Relaxed structures: Ge5Si9

Biaxial strain was applied to Ge5Si9 in the (10-10) plane. Positive strain is tensile. Indices refer to the conventional cell of the ordered crystal (R3m). On the cubic axes of the simpler crystal in which Si and Ge aren't told apart, (10-10) is of the type {211}. The atoms and the rest of the lattice relaxed, so that the only stress is the imposed one.

Ge5Si9 (R3m), relaxed in PBE:
{"group": "R3m", "cell": {"a": 3.935, "c": 67.416}, "sites": [["Ge", "3a", 0, 0, 0.1794], ["Ge", "3a", 0, 0, 0.3218], ["Ge", "3a", 0, 0, 0.4628], ["Ge", "3a", 0, 0, 0.4996], ["Ge", "3a", 0, 0, 0.9292], ["Si", "3a", 0, 0, 0.0358], ["Si", "3a", 0, 0, 0.071], ["Si", "3a", 0, 0, 0.2153], ["Si", "3a", 0, 0, 0.3578], ["Si", "3a", 0, 0, 0.608], ["Si", "3a", 0, 0, 0.643], ["Si", "3a", 0, 0, 0.749], ["Si", "3a", 0, 0, 0.7841], ["Si", "3a", 0, 0, 0.8932]]}

Ge5Si9 (R3m), -3% biaxial strain in the (10-10) plane, relaxed in PBE:
{"group": "Cm", "cell": {"a": 6.922, "b": 3.817, "c": 21.895, "beta": 95.42}, "sites": [["Ge", "2a", 0.1809, 0, 0.5377], ["Ge", "2a", 0.3238, 0, 0.965], ["Ge", "2a", 0.4272, 0.5, 0.7881], ["Ge", "2a", 0.4648, 0, 0.388], ["Ge", "2a", 0.4976, 0, 0.4992], ["Si", "2a", 0.0371, 0, 0.1068], ["Si", "2a", 0.0695, 0, 0.2135], ["Si", "2a", 0.1092, 0.5, 0.8236], ["Si", "2a", 0.1419, 0.5, 0.9296], ["Si", "2a", 0.2139, 0, 0.6464], ["Si", "2a", 0.2502, 0.5, 0.2464], ["Si", "2a", 0.2829, 0.5, 0.3527], ["Si", "2a", 0.3564, 0, 0.074], ["Si", "2a", 0.3945, 0.5, 0.679]]}

Ge5Si9 (R3m), -1.5% biaxial strain in the (10-10) plane, relaxed in PBE:
{"group": "Cm", "cell": {"a": 6.866, "b": 3.876, "c": 22.241, "beta": 95.61}, "sites": [["Ge", "2a", 0.1801, 0, 0.5379], ["Ge", "2a", 0.3228, 0, 0.9652], ["Ge", "2a", 0.4283, 0.5, 0.7879], ["Ge", "2a", 0.4638, 0, 0.3883], ["Ge", "2a", 0.4987, 0, 0.499], ["Si", "2a", 0.0364, 0, 0.1071], ["Si", "2a", 0.0703, 0, 0.2132], ["Si", "2a", 0.1086, 0.5, 0.8239], ["Si", "2a", 0.1424, 0.5, 0.9293], ["Si", "2a", 0.2146, 0, 0.6462], ["Si", "2a", 0.2496, 0.5, 0.2467], ["Si", "2a", 0.2835, 0.5, 0.3525], ["Si", "2a", 0.3571, 0, 0.0737], ["Si", "2a", 0.3938, 0.5, 0.6793]]}

Ge5Si9 (R3m), +1.5% biaxial strain in the (10-10) plane, relaxed in PBE:
{"group": "Cm", "cell": {"a": 6.769, "b": 3.994, "c": 22.931, "beta": 95.92}, "sites": [["Ge", "2a", 0.0381, 0.5, 0.6116], ["Ge", "2a", 0.0699, 0, 0.2124], ["Ge", "2a", 0.179, 0.5, 0.0344], ["Ge", "2a", 0.3214, 0.5, 0.4618], ["Ge", "2a", 0.4995, 0, 0.5013], ["Si", "2a", 0.1074, 0, 0.3202], ["Si", "2a", 0.1416, 0.5, 0.9267], ["Si", "2a", 0.2154, 0, 0.6481], ["Si", "2a", 0.2516, 0, 0.753], ["Si", "2a", 0.284, 0.5, 0.3542], ["Si", "2a", 0.3564, 0, 0.0711], ["Si", "2a", 0.3925, 0, 0.1756], ["Si", "2a", 0.4284, 0.5, 0.7874], ["Si", "2a", 0.4648, 0.5, 0.8925]]}

Ge5Si9 (R3m), +3% biaxial strain in the (10-10) plane, relaxed in PBE:
{"group": "Cm", "cell": {"a": 6.728, "b": 4.053, "c": 23.275, "beta": 96.06}, "sites": [["Ge", "2a", 0.0388, 0.5, 0.6116], ["Ge", "2a", 0.0692, 0, 0.2124], ["Ge", "2a", 0.1798, 0.5, 0.0342], ["Ge", "2a", 0.3221, 0.5, 0.4616], ["Ge", "2a", 0.4987, 0, 0.5014], ["Si", "2a", 0.1078, 0, 0.3199], ["Si", "2a", 0.141, 0.5, 0.9268], ["Si", "2a", 0.2149, 0, 0.6484], ["Si", "2a", 0.2522, 0, 0.7529], ["Si", "2a", 0.2835, 0.5, 0.3542], ["Si", "2a", 0.3559, 0, 0.0712], ["Si", "2a", 0.393, 0, 0.1753], ["Si", "2a", 0.4279, 0.5, 0.7876], ["Si", "2a", 0.4653, 0.5, 0.8923]]}

Ge5Si9 (R3m), +3% biaxial strain in the (10-10) plane, other dimensions held, relaxed in PBE:
{"group": "Cm", "cell": {"a": 6.815, "b": 4.053, "c": 23.257, "beta": 95.61}, "sites": [["Ge", "2a", 0.0009, 0.5, 0.4987], ["Ge", "2a", 0.1782, 0, 0.5382], ["Ge", "2a", 0.3206, 0, 0.9657], ["Ge", "2a", 0.4307, 0.5, 0.7878], ["Ge", "2a", 0.4612, 0, 0.3883], ["Si", "2a", 0.035, 0, 0.1076], ["Si", "2a", 0.0717, 0, 0.2125], ["Si", "2a", 0.1074, 0.5, 0.8246], ["Si", "2a", 0.1439, 0.5, 0.9289], ["Si", "2a", 0.2164, 0, 0.6459], ["Si", "2a", 0.2479, 0.5, 0.247], ["Si", "2a", 0.2846, 0.5, 0.3516], ["Si", "2a", 0.3588, 0, 0.0733], ["Si", "2a", 0.3926, 0.5, 0.68]]}
